Relaxed structures: Ni2HfTiO6

In Ni2HfTiO6, one Ni atom in 8 (site 1 of 2) was replaced by Cr, Fe or Au. All runs used one cell of 40 atoms, in which the atoms and the lattice relaxed.

Ni2HfTiO6 (R3), spin-polarized, relaxed in PBEsol (VASP):
{"group": "R3", "cell": {"a": 5.14, "c": 13.594}, "sites": [["Hf", "3a", 0, 0, 0.1423], ["Ni", "3a", 0, 0, 0.3497], ["Ni", "3a", 0, 0, 0.6515], ["O", "9b", 0.0327, 0.3461, 0.9157], ["O", "9b", 0.0408, 0.6757, 0.4178], ["Ti", "3a", 0, 0, 0.8558]]}

Cr substituting for Ni (site 1 of 2) in Ni2HfTiO6 (R3), 1 in 8, spin-polarized, relaxed in PBEsol (VASP):
{"group": "R3", "cell": {"a": 10.282, "c": 13.628}, "sites": [["Cr", "3a", 0, 0, 0.3471], ["Hf", "3a", 0, 0, 0.8551], ["Hf", "9b", 0.1668, 0.8324, 0.19], ["Ni", "3a", 0, 0, 0.6496], ["Ni", "9b", 0.0001, 0.4997, 0.6498], ["Ni", "9b", 0.0006, 0.5003, 0.3486], ["O", "9b", 0.0154, 0.8421, 0.0842], ["O", "9b", 0.0159, 0.3417, 0.0851], ["O", "9b", 0.0192, 0.1832, 0.5829], ["O", "9b", 0.0199, 0.6826, 0.5809], ["O", "9b", 0.1448, 0, 0.2517], ["O", "9b", 0.1619, 0.1511, 0.7507], ["O", "9b", 0.1625, 0.4803, 0.5812], ["O", "9b", 0.1636, 0.672, 0.085], ["Ti", "3a", 0, 0, 0.1398], ["Ti", "9b", 0.1658, 0.3353, 0.4794]]}

Fe substituting for Ni (site 1 of 2) in Ni2HfTiO6 (R3), 1 in 8, spin-polarized, relaxed in PBEsol (VASP):
{"group": "R3", "cell": {"a": 10.276, "c": 13.528}, "sites": [["Fe", "3a", 0, 0, 0.3429], ["Hf", "3a", 0, 0, 0.8564], ["Hf", "9b", 0.1668, 0.8324, 0.1903], ["Ni", "3a", 0, 0, 0.6494], ["Ni", "9b", 0.0009, 0.4996, 0.6493], ["Ni", "9b", 0.1662, 0.8323, 0.6817], ["O", "9b", 0.0007, 0.147, 0.2553], ["O", "9b", 0.0144, 0.3399, 0.0854], ["O", "9b", 0.0147, 0.8425, 0.0861], ["O", "9b", 0.0208, 0.1831, 0.5821], ["O", "9b", 0.0208, 0.6823, 0.5805], ["O", "9b", 0.1616, 0.1506, 0.7497], ["O", "9b", 0.1626, 0.48, 0.5818], ["O", "9b", 0.1636, 0.6732, 0.083], ["Ti", "3a", 0, 0, 0.1461], ["Ti", "9b", 0.0012, 0.4998, 0.1432]]}
